Crystal record: Ag8Co (I4/mmm)

Ag8Co was built from Pt8Ni (I4/mmm) by replacing Pt by Ag, then replacing Ni by Co.

How was it computed?
PBEsol: plane-wave DFT, gave the structure
HSE12: hybrid DFT, relaxed for itself
SevenNet-l3i5: machine-learned potential, relaxed for itself
r2SCAN: meta-GGA DFT, relaxed for itself

Computing times, on virtual CPUs of a shared AMD EPYC server
Method | k-points | One run
PBEsol | 8×8×8 | 86 s on 1 CPU
r2SCAN | 8×8×8 | 60 s on 2 CPUs
HSE12 | 8×8×8 | 90 s on 16 CPUs
SevenNet-l3i5 | n/a | under 1 s on 1 CPU
PBEsol+DMFT (w2dynamics) | 10×10×10 | not given
One run is the wall time to compute the 9-atom cell from scratch, at fixed geometry with those k-points, plus any analysis of its bands, orbitals and charges, which differs between methods. DMFT's k-points and times are for primitive cells, which can have fewer atoms, and one run covers its bands and all the iterations of its loop.

HSE12 tends to make a metal's bands too wide and its moments too large, so a GGA is often nearer to measurement. HSE12 is a refit of the screened hybrid HSE06, with more exact exchange. The density of states is a broadened average over interpolated bands, and can be 20% or more from the value at the Fermi level itself. Bulk Ag8Co was computed with parallel spins. At its relaxed geometry under PBEsol, the lower of two antiparallel starts ends about 25 meV per magnetic atom lower, so the moment, gap and stability given are not the ground state's.

Where are the atoms?
Tetragonal, I4/mmm (No. 139), with a = 8.484 Å, c = 4.020 Å
Co 2a (0, 0, 0)
Ag 8h (0.337, 0.337, 0), 8i (0, 0.329, 0)

What does the calculation predict?
Property | PBEsol | HSE12 | SevenNet-l3i5 | r2SCAN
Formation energy (eV/atom) | 0.167 | n/a | 0.146 | 0.116
Spin moment per atom (μB) | 0.19 | 0.22 | n/a | 0.22
Volume per atom (Å³) | 16.07 | 17.28 | 17.36 | 16.78
Bulk modulus (GPa) | 122 | n/a | 110 | 107
Density of states at E_F (states/eV per atom) | 0.60 | 0.23 | n/a | 0.28
Shear modulus (GPa) | 32 | n/a | 30 | 33
Debye temperature from elasticity (K) | 233 | n/a | 225 | 235
Highest phonon at Γ (cm⁻¹) | 173 | n/a | 150 | 160

It has no band gap in PBEsol. It has none in HSE12 either. Dynamical mean-field theory (PBEsol+DMFT in w2dynamics; U = 7.3 eV and J = 0.88 eV on Co d) describes the paramagnet at 600 K. Such results depend on U and J. The paramagnet is a bad metal, in which d electrons of Co scatter too strongly to form quasiparticles, so it has no mass enhancement. It has unscreened d moments of up to 1.8 μB.

What is known of its stability?
At 0 K, PBEsol finds no imaginary vibration at the zone centre. In PBEsol it is unstable against its elements.